Relaxed structures: ZrRhCuSn

In ZrRhCuSn, every Rh atom was replaced by Ag, Pt or Au. Each began in the structure of ZrRhCuSn, and the atoms and the lattice relaxed within its symmetry.

ZrRhCuSn (F-43m), relaxed in PBEsol:
{"group": "F-43m", "cell": {"a": 6.405}, "sites": [["Cu", "4d", 0.25, 0.25, 0.75], ["Rh", "4c", 0.25, 0.25, 0.25], ["Sn", "4b", 0, 0, 0.5], ["Zr", "4a", 0, 0, 0]]}

ZrRhCuSn (F-43m), relaxed in HSE06:
{"group": "F-43m", "cell": {"a": 6.435}, "sites": [["Cu", "4d", 0.25, 0.25, 0.75], ["Rh", "4c", 0.25, 0.25, 0.25], ["Sn", "4b", 0, 0, 0.5], ["Zr", "4a", 0, 0, 0]]}

ZrAgCuSn (F-43m), unstable to distortion according to a learned potential, relaxed in PBEsol:
{"group": "F-43m", "cell": {"a": 6.576}, "sites": [["Ag", "4c", 0.25, 0.25, 0.25], ["Cu", "4d", 0.25, 0.25, 0.75], ["Sn", "4b", 0, 0, 0.5], ["Zr", "4a", 0, 0, 0]]}

ZrAgCuSn (F-43m), unstable to distortion according to a learned potential, relaxed in HSE06:
{"group": "F-43m", "cell": {"a": 6.634}, "sites": [["Ag", "4c", 0.25, 0.25, 0.25], ["Cu", "4d", 0.25, 0.25, 0.75], ["Sn", "4b", 0, 0, 0.5], ["Zr", "4a", 0, 0, 0]]}

ZrPtCuSn (F-43m), relaxed in PBEsol:
{"group": "F-43m", "cell": {"a": 6.494}, "sites": [["Cu", "4d", 0.25, 0.25, 0.75], ["Pt", "4c", 0.25, 0.25, 0.25], ["Sn", "4b", 0, 0, 0.5], ["Zr", "4a", 0, 0, 0]]}

ZrPtCuSn (F-43m), relaxed in HSE06:
{"group": "F-43m", "cell": {"a": 6.53}, "sites": [["Cu", "4d", 0.25, 0.25, 0.75], ["Pt", "4c", 0.25, 0.25, 0.25], ["Sn", "4b", 0, 0, 0.5], ["Zr", "4a", 0, 0, 0]]}

ZrAuCuSn (F-43m), unstable to distortion according to a learned potential, relaxed in PBEsol:
{"group": "F-43m", "cell": {"a": 6.612}, "sites": [["Au", "4c", 0.25, 0.25, 0.25], ["Cu", "4d", 0.25, 0.25, 0.75], ["Sn", "4b", 0, 0, 0.5], ["Zr", "4a", 0, 0, 0]]}

ZrAuCuSn (F-43m), unstable to distortion according to a learned potential, relaxed in HSE06:
{"group": "F-43m", "cell": {"a": 6.657}, "sites": [["Au", "4c", 0.25, 0.25, 0.25], ["Cu", "4d", 0.25, 0.25, 0.75], ["Sn", "4b", 0, 0, 0.5], ["Zr", "4a", 0, 0, 0]]}

ZrAgCuSn (F-43m), held on the lattice of ZrRhCuSn, relaxed in r2SCAN:
{"group": "F-43m", "cell": {"a": 6.445}, "sites": [["Ag", "4c", 0.25, 0.25, 0.25], ["Cu", "4d", 0.25, 0.25, 0.75], ["Sn", "4b", 0, 0, 0.5], ["Zr", "4a", 0, 0, 0]]}

ZrAgCuSn (F-43m), held on the lattice of ZrRhCuSn, relaxed in PBEsol:
{"group": "F-43m", "cell": {"a": 6.405}, "sites": [["Ag", "4c", 0.25, 0.25, 0.25], ["Cu", "4d", 0.25, 0.25, 0.75], ["Sn", "4b", 0, 0, 0.5], ["Zr", "4a", 0, 0, 0]]}

ZrAgCuSn (F-43m), held on the lattice of ZrRhCuSn, relaxed in HSE06:
{"group": "F-43m", "cell": {"a": 6.435}, "sites": [["Ag", "4c", 0.25, 0.25, 0.25], ["Cu", "4d", 0.25, 0.25, 0.75], ["Sn", "4b", 0, 0, 0.5], ["Zr", "4a", 0, 0, 0]]}
